La3Au3Sb2AsH3 (R3)

This crystal was modelled from LaAuAsH (P3m1) by replacing 66.7% of the As by Sb in an ordered pattern.

Structure relaxed by HSE06 in our DFT code. Also run on that structure: PBEsol+D3(BJ)+SOC (GPAW). Relaxed separately: r2SCAN (our DFT code) and the machine-learned potential PET-MAD-S 1.6.

Computing times, on virtual CPUs of a shared AMD EPYC server
Method | k-points | One run
HSE06 (our DFT code) | 4×4×4 | 93 s on 2 CPUs
r2SCAN (our DFT code) | 4×4×4 | 42 s on 1 CPU
PBEsol+D3(BJ)+SOC (GPAW) | 4×4×4 | not given
DD-r2SCANH (VASP) | 3×3×3 | not given
PET-MAD-S 1.6 | n/a | 1.1 s on 1 CPU
One run is the wall time to compute the 12-atom cell from scratch, at fixed geometry with those k-points, plus any analysis of its bands, orbitals and charges, which differs between methods. One run of DD-r2SCANH (VASP) leaves out the run for its permittivity.

Property | Method and value
Band gap (eV) | HSE06 gives 0.64, r2SCAN gives 0.54, PBEsol+D3(BJ)+SOC gives 0.31
Formation energy (eV/atom) | HSE06 gives −0.868, r2SCAN gives −0.868, PET-MAD-S 1.6 gives −0.825
Volume per atom (Å³) | HSE06 gives 20.14, r2SCAN gives 20.32, PET-MAD-S 1.6 gives 20.24
Bulk modulus (GPa) | PET-MAD-S 1.6 gives 70
Harmonic-mean electron mass (m_e) | r2SCAN gives 0.676
Harmonic-mean hole mass (m_e) | r2SCAN gives 0.18
Shear modulus (GPa) | PET-MAD-S 1.6 gives 29

In HSE06 the gap is indirect. PBEsol in our DFT code disagrees on the shear modulus, giving 45 GPa.

At 0 K, HSE06 finds no imaginary vibration at the zone centre.

{"space_group": "R3 (No. 146, hexagonal axes)", "abc_angstrom": [7.77, 7.77, 13.866], "angles": [90, 90, 120], "sites": [["H", "9b", 0.3268, 0.3238, 0.0212], ["Sb", "3a", 0, 0, 0.526], ["Sb", "3a", 0, 0, 0.8641], ["As", "3a", 0, 0, 0.2093], ["La", "9b", 0.0073, 0.3471, 0.006], ["Au", "9b", 0.314, 0.3109, 0.1486]]}

La has 3 H at 2.58 to 2.63 and 4 Sb at 3.30 to 3.71 Å.